Relaxed structures: LaLuAl2O6

A uniaxial stress strained LaLuAl2O6 along [001]. Positive strain is tensile. The atoms and the rest of the lattice relaxed, so that the only stress is the imposed one.

LaLuAl2O6 (I-42m), +1.2% uniaxial strain along [001], relaxed in PBE (VASP):
{"group": "I-42m", "cell": {"a": 5.272, "c": 7.653}, "sites": [["Al", "4d", 0, 0.5, 0.25], ["La", "2b", 0, 0, 0.5], ["Lu", "2a", 0, 0, 0], ["O", "4c", 0, 0.5, 0], ["O", "8i", 0.1931, 0.1931, 0.7675]]}

LaLuAl2O6 (I-42m), +2.4% uniaxial strain along [001], relaxed in PBE (VASP):
{"group": "I-42m", "cell": {"a": 5.251, "c": 7.744}, "sites": [["Al", "4d", 0, 0.5, 0.25], ["La", "2b", 0, 0, 0.5], ["Lu", "2a", 0, 0, 0], ["O", "4c", 0, 0.5, 0], ["O", "8i", 0.1927, 0.1927, 0.7679]]}

LaLuAl2O6 (I-42m), +3.6% uniaxial strain along [001], relaxed in PBE (VASP):
{"group": "I-42m", "cell": {"a": 5.232, "c": 7.835}, "sites": [["Al", "4d", 0, 0.5, 0.25], ["La", "2b", 0, 0, 0.5], ["Lu", "2a", 0, 0, 0], ["O", "4c", 0, 0.5, 0], ["O", "8i", 0.1923, 0.1923, 0.7685]]}

LaLuAl2O6 (I-42m), +3.6% uniaxial strain along [001], other dimensions held, relaxed in PBE (VASP):
{"group": "I-42m", "cell": {"a": 5.293, "c": 7.835}, "sites": [["Al", "4d", 0, 0.5, 0.25], ["La", "2b", 0, 0, 0.5], ["Lu", "2a", 0, 0, 0], ["O", "4c", 0, 0.5, 0], ["O", "8i", 0.192, 0.192, 0.7682]]}
